Relaxed structures: Ba4Ga2O

One point defect at a time was put into Ba4Ga2O: Ga vacancy (6-fold site); Ga vacancy (7-fold site); Ga interstitial. The perfect cell has 28 atoms. Its lattice was held, and the atoms relaxed.

A neutral Ga vacancy (6-fold site) in Ba4Ga2O (P21/m), 28-atom cell, relaxed in r2SCAN:
27
Lattice="5.915 0 8.6158 -8.1016 7.4469 -0.027 -8.1016 -7.4469 -0.027" pbc="T T T"
Ba -14.073 0.033 0.5
Ba -5.972 3.691 0.527
Ba -6.122 -3.742 0.603
Ba -6.122 0.019 0.603
Ga -0.737 1.814 2.007
Ga -8.839 1.91 1.98
Ga -11.447 1.835 2.144
Ga -3.346 1.889 2.171
O -6.084 5.585 2.154
O -6.192 -1.862 2.263
Ba -0.234 -1.862 3.275
Ba -8.297 -1.862 3.461
Ba -4.232 -1.862 3.74
Ba -4.299 5.585 3.743
Ba -5.986 -5.588 4.716
Ba -5.986 1.864 4.716
Ba -1.932 1.711 5.29
Ba -10.034 2.013 5.263
O -4.162 -5.602 6.357
Ga -6.751 -1.862 6.45
Ga 1.144 -1.862 6.409
O -4.162 1.878 6.357
Ga -1.444 -1.862 6.539
Ba -4.243 -3.68 7.974
Ba -4.243 -0.043 7.974
Ba -4.385 3.678 8.033
Ba 3.717 0.045 8.061

A neutral Ga vacancy (6-fold site) in Ba4Ga2O (P21/m), 28-atom cell, relaxed in PBEsol:
27
Lattice="5.8136 0 8.3839 -7.9734 7.3276 -0.019 -7.9734 -7.3276 -0.019" pbc="T T T"
Ba -13.85 0.041 0.472
Ba -5.876 3.623 0.492
Ba -6.006 -3.697 0.551
Ba -6.006 0.033 0.551
Ga -8.678 1.859 1.937
Ga -0.704 1.805 1.956
Ga -11.289 1.801 2.119
Ga -3.316 1.863 2.138
O -5.995 5.496 2.095
O -6.089 -1.832 2.183
Ba -0.258 -1.832 3.171
Ba -8.197 -1.832 3.319
Ba -4.159 -1.832 3.661
Ba -4.224 5.496 3.675
Ba -5.911 -5.502 4.586
Ba -5.911 1.838 4.586
Ba -1.893 1.694 5.184
Ba -9.866 1.97 5.165
O -4.106 -5.516 6.215
Ga 1.156 -1.832 6.213
O -4.106 1.852 6.215
Ga -6.657 -1.832 6.258
Ga -1.454 -1.832 6.364
Ba -4.192 -3.603 7.803
Ba -4.192 -0.061 7.803
Ba 3.657 0.02 7.88
Ba -4.316 3.643 7.861

A neutral Ga vacancy (7-fold site) in Ba4Ga2O (P21/m), 28-atom cell, relaxed in r2SCAN:
27
Lattice="5.915 0 8.6158 -8.1016 7.4469 -0.027 -8.1016 -7.4469 -0.027" pbc="T T T"
Ba -14.233 0.036 0.531
Ba -6.131 3.687 0.558
Ba -6.024 -3.746 0.682
Ba -6.024 0.023 0.682
Ga -8.813 1.827 2.011
Ga -0.711 1.897 2.038
Ga -11.43 1.746 2.071
Ga -3.328 1.977 2.098
O -6.107 5.585 2.185
O -6.077 -1.862 2.379
Ba -0.201 -1.862 3.312
Ba -8.31 -1.862 3.43
Ba -4.036 -1.862 3.616
Ba -4.153 5.585 3.67
Ba -6.035 -5.789 4.739
Ba -6.035 2.066 4.739
Ba -10.084 1.883 5.237
Ba -1.983 1.84 5.264
O -4.229 -5.566 6.347
O -4.229 1.843 6.347
Ga 1.119 -1.862 6.45
Ga -1.454 -1.862 6.606
Ga -1.661 5.585 6.576
Ba -4.201 -3.714 7.972
Ba -4.201 -0.01 7.972
Ba 3.846 -0.028 8.02
Ba -4.256 3.751 7.993

A neutral Ga vacancy (7-fold site) in Ba4Ga2O (P21/m), 28-atom cell, relaxed in PBEsol:
27
Lattice="5.8136 0 8.3839 -7.9734 7.3276 -0.019 -7.9734 -7.3276 -0.019" pbc="T T T"
Ba -13.987 0.044 0.484
Ba -6.013 3.62 0.503
Ba -5.911 -3.7 0.625
Ba -5.911 0.036 0.625
Ga -8.648 1.792 1.962
Ga -0.674 1.872 1.981
Ga -11.275 1.696 2.058
Ga -3.301 1.968 2.077
O -6.01 5.496 2.103
O -5.978 -1.832 2.294
Ba -0.215 -1.832 3.199
Ba -8.197 -1.832 3.303
Ba -3.981 -1.832 3.572
Ba -4.103 5.496 3.621
Ba -5.952 -5.703 4.597
Ba -5.952 2.039 4.597
Ba -9.915 1.849 5.145
Ba -1.941 1.815 5.164
O -4.17 -5.484 6.206
Ga 1.144 -1.832 6.239
O -4.17 1.82 6.206
Ga -1.461 -1.832 6.434
Ga -1.659 5.496 6.394
Ba -4.153 -3.634 7.788
Ba -4.153 -0.03 7.788
Ba -4.216 3.705 7.837
Ba 3.757 -0.041 7.856

A neutral Ga interstitial in Ba4Ga2O (P21/m), 28-atom cell, relaxed in r2SCAN:
29
Lattice="5.915 0 8.6158 -8.1016 7.4469 -0.027 -8.1016 -7.4469 -0.027" pbc="T T T"
Ba -13.873 0.131 0.499
Ba -5.888 3.757 0.49
Ba -6.01 -3.685 0.567
Ba -5.884 0.115 0.676
Ga -8.739 2.083 1.838
Ga -8.72 -5.473 1.954
Ga -11.258 2.156 2.017
Ga -3.123 1.981 2.125
O -6.008 5.671 2.091
O -6.025 -1.777 2.268
Ba -0.232 -1.761 3.025
Ba -8.324 -2.005 3.203
Ba -4.132 -2.131 3.778
Ba -4.447 5.289 3.909
Ba -5.86 -5.548 4.681
Ba -5.855 1.365 4.652
Ba -9.846 1.741 5.144
Ba -1.745 1.719 5.321
Ga -7.441 4.084 5.907
O -3.981 -5.459 6.267
Ga -6.87 -1.867 6.308
Ga 1.159 -0.929 6.282
O -4.044 1.819 6.27
Ga -9.405 -1.786 6.486
Ga -1.389 -1.742 6.475
Ba -4.348 3.815 7.673
Ba -4.079 -3.573 7.82
Ba 4.026 0.113 7.948
Ba -4.056 0.034 8.013

A neutral Ga interstitial in Ba4Ga2O (P21/m), 28-atom cell, relaxed in PBEsol:
29
Lattice="5.8136 0 8.3839 -7.9734 7.3276 -0.019 -7.9734 -7.3276 -0.019" pbc="T T T"
Ba -13.653 0.153 0.45
Ba -5.773 3.677 0.441
Ba -5.898 -3.627 0.557
Ba -5.791 0.136 0.662
Ga -8.561 2.082 1.821
Ga -8.552 -5.39 1.901
Ga -11.103 2.121 1.994
O -5.908 5.583 2.002
Ga -3.101 1.917 2.095
O -5.931 -1.736 2.231
Ba -0.241 -1.718 2.89
Ba -8.212 -1.965 3.118
Ba -4.044 -2.081 3.719
Ba -4.364 5.215 3.809
Ba -5.784 -5.436 4.526
Ba -5.761 1.319 4.499
Ba -9.696 1.687 5.048
Ba -1.71 1.693 5.207
Ga -7.318 3.992 5.713
O -3.943 -5.384 6.126
Ga -6.735 -1.829 6.132
Ga 1.126 -0.885 6.085
O -3.992 1.78 6.129
Ga -9.292 -1.775 6.33
Ga -1.383 -1.718 6.319
Ba -4.304 3.766 7.49
Ba -4.034 -3.512 7.658
Ba 3.928 0.081 7.765
Ba -4.007 0.02 7.86
